Mg2BeHgS4 (R3m)

Mg2BeHgS4 was modelled from Mg2BeCdS4 (R3m; itself made from CdS by substitution) by replacing Cd by Hg.

How was it computed?
Structure relaxed by PBEsol in our DFT code. Also run on that structure: the hybrid HSE06 (our DFT code).

Computing times, on virtual CPUs of a shared AMD EPYC server
Method | k-points | One run
PBEsol (our DFT code) | 7×7×7 | 2.8 min on 1 CPU
r2SCAN (our DFT code) | 7×7×7 | 2.4 min on 2 CPUs
LMBJ (VASP) | 7×7×7 | not given
r2SCAN0 (our DFT code) | 4×4×4 | 2.4 min on 6 CPUs
HSE06 (our DFT code) | 4×4×4 | 86 s on 4 CPUs
One run is the wall time to compute the 16-atom cell from scratch, at fixed geometry with those k-points, plus any analysis of its bands, orbitals and charges, which differs between methods.

Spin-orbit coupling is left out of the properties listed below, though the crystal holds Hg. The formation energy's elemental references include the S8 molecule.

Where are the atoms?
data_Mg2BeHgS4
_symmetry_space_group_name_H-M 'R3m'
_symmetry_Int_Tables_number 160
_cell_length_a 3.88
_cell_length_b 3.88
_cell_length_c 77.414
_cell_angle_alpha 90
_cell_angle_beta 90
_cell_angle_gamma 120
loop_
_atom_site_label
_atom_site_fract_x
_atom_site_fract_y
_atom_site_fract_z
Be1 0 0 0.7532
Be2 0 0 0.1207
Mg1 0 0 0.0041
Mg2 0 0 0.3807
Mg3 0 0 0.8715
Mg4 0 0 0.6276
S1 0 0 0.0355
S2 0 0 0.4122
S3 0 0 0.78
S4 0 0 0.1473
S5 0 0 0.5268
S6 0 0 0.9029
S7 0 0 0.2829
S8 0 0 0.659
Hg1 0 0 0.4948
Hg2 0 0 0.2508

What does the calculation predict?
Property | Method and value
Band gap (eV) | PBEsol gives 1.15, HSE06 gives 2.17
Formation energy (eV/atom) | PBEsol gives −0.943
Volume per atom (Å³) | PBEsol gives 21.03
Bulk modulus (GPa) | PBEsol gives 63

In PBEsol the gap is direct; the valence edge is mainly S p; the conduction edge is mainly Hg s and S s. r2SCAN0 typically makes a semiconductor's gap 0.7 eV too wide. The hybrid r2SCAN0 in our DFT code disagrees on the band gap, giving 3.07 eV.

What is known of its stability?
At 0 K, PBEsol finds a vibration that is very soft or unstable, though r2SCAN in our DFT code finds no imaginary vibration at the zone centre.